Relaxed structures: Al6C3N2

One point defect at a time was put into Al6C3N2: Al vacancy (next to 1 C and 3 N); C-on-Al antisite (next to 1 C and 3 N); N-on-Al antisite (next to 1 C and 3 N). The perfect cell has 33 atoms. Its lattice was held, and the atoms relaxed.

Al6C3N2 (R-3m), relaxed in PBE (Quantum ESPRESSO):
{"group": "R-3m", "cell": {"a": 3.277, "c": 40.554}, "sites": [["Al", "6c", 0, 0, 0.087], ["Al", "6c", 0, 0, 0.1895], ["Al", "6c", 0, 0, 0.3088], ["C", "3a", 0, 0, 0], ["C", "6c", 0, 0, 0.1348], ["N", "6c", 0, 0, 0.2636]]}

A neutral Al vacancy (next to 1 C and 3 N) in Al6C3N2 (R-3m), 33-atom cell, spin-polarized, relaxed in PBE (Quantum ESPRESSO):
32
Lattice="-4.9154 2.8379 0 4.9154 2.8379 0 -1.6385 -0.946 -13.518" pbc="T T T"
C -3.276 1.894 -13.359
C 0.002 1.891 -13.359
C 3.276 1.892 -13.346
Al -0.032 -0.019 -12.347
Al 1.675 2.812 -12.345
Al -1.643 2.883 -12.345
N 0.164 0.095 -10.566
N -1.639 2.648 -10.566
N 1.474 2.932 -10.566
Al -3.278 1.891 -10.16
Al -0.001 1.892 -10.16
Al -0.088 -0.051 -8.424
Al 1.726 2.787 -8.426
Al -1.639 2.939 -8.426
C -3.277 1.892 -8.133
C 0 1.892 -8.133
C 3.277 1.892 -7.867
Al -3.277 1.892 -6.097
Al 0 1.892 -6.097
Al 3.277 1.892 -5.935
C 0.048 0.028 -5.286
C -1.639 2.783 -5.286
C 1.591 2.865 -5.286
Al 0.015 0.008 -3.332
Al -1.639 2.821 -3.334
Al 1.624 2.846 -3.334
N 3.278 1.893 -2.666
N -3.278 1.892 -2.639
N 0 1.891 -2.639
Al -3.26 1.883 -0.812
Al 0 1.911 -0.812
Al 3.261 1.883 -0.831

A neutral C-on-Al antisite (next to 1 C and 3 N) in Al6C3N2 (R-3m), 33-atom cell, spin-polarized, relaxed in PBE (Quantum ESPRESSO):
33
Lattice="-4.9154 2.8379 0 4.9154 2.8379 0 -1.6385 -0.946 -13.518" pbc="T T T"
C 3.212 1.855 -13.513
Al -0.101 -0.058 -12.507
Al -1.713 2.783 -12.511
Al 1.554 2.801 -12.511
N -1.741 2.446 -10.762
N 1.248 2.945 -10.762
N -0.15 -0.087 -10.528
Al -3.224 1.727 -9.988
Al -0.116 2.02 -9.988
C -0.996 -0.575 -9.674
C 3.393 1.959 -8.506
C -3.225 1.912 -8.009
C 0.044 1.927 -8.009
Al 1.721 2.836 -7.701
Al -1.599 2.91 -7.701
Al 0.067 0.039 -7.593
Al -3.221 1.9 -5.845
Al 0.035 1.936 -5.845
C 0.052 0.03 -5.472
C -1.602 2.875 -5.485
C 1.689 2.851 -5.485
Al 3.327 1.921 -5.423
Al 0.053 0.031 -3.479
Al -1.636 2.801 -3.485
Al 1.607 2.858 -3.485
N 3.282 1.895 -2.897
N -3.28 1.889 -2.842
N -0.004 1.89 -2.842
Al -3.328 1.851 -0.963
Al -0.061 1.868 -0.963
Al 3.218 1.858 -0.992
C -1.724 2.82 -0.041
C 1.58 2.773 -0.041

A neutral N-on-Al antisite (next to 1 C and 3 N) in Al6C3N2 (R-3m), 33-atom cell, relaxed in PBE (Quantum ESPRESSO):
33
Lattice="-4.9154 2.8379 0 4.9154 2.8379 0 -1.6385 -0.946 -13.518" pbc="T T T"
C 3.273 1.89 -13.512
Al 0.017 0.01 -12.475
Al -1.655 2.838 -12.469
Al 1.631 2.824 -12.469
N 0.373 0.215 -10.754
N -1.635 2.419 -10.75
N 1.277 3.05 -10.75
Al -3.274 1.893 -10.089
Al 0.002 1.894 -10.089
N 3.279 1.893 -9.611
C 3.276 1.891 -8.379
C -3.276 1.892 -8.015
C 0 1.892 -8.015
Al 0.047 0.027 -7.644
Al -1.638 2.784 -7.646
Al 1.592 2.865 -7.646
Al -3.277 1.891 -5.809
Al -0.001 1.892 -5.809
C -0.005 -0.003 -5.476
C -1.64 2.84 -5.463
C 1.639 2.836 -5.463
Al 3.275 1.891 -5.416
Al 0.039 0.023 -3.48
Al -1.64 2.791 -3.462
Al 1.597 2.86 -3.462
N 3.286 1.897 -2.903
N -3.288 1.897 -2.838
N -0.001 1.88 -2.838
Al -3.27 1.887 -0.952
Al -0.001 1.901 -0.952
Al 3.269 1.887 -0.995
C -1.639 2.845 -0.11
C 1.645 2.834 -0.11
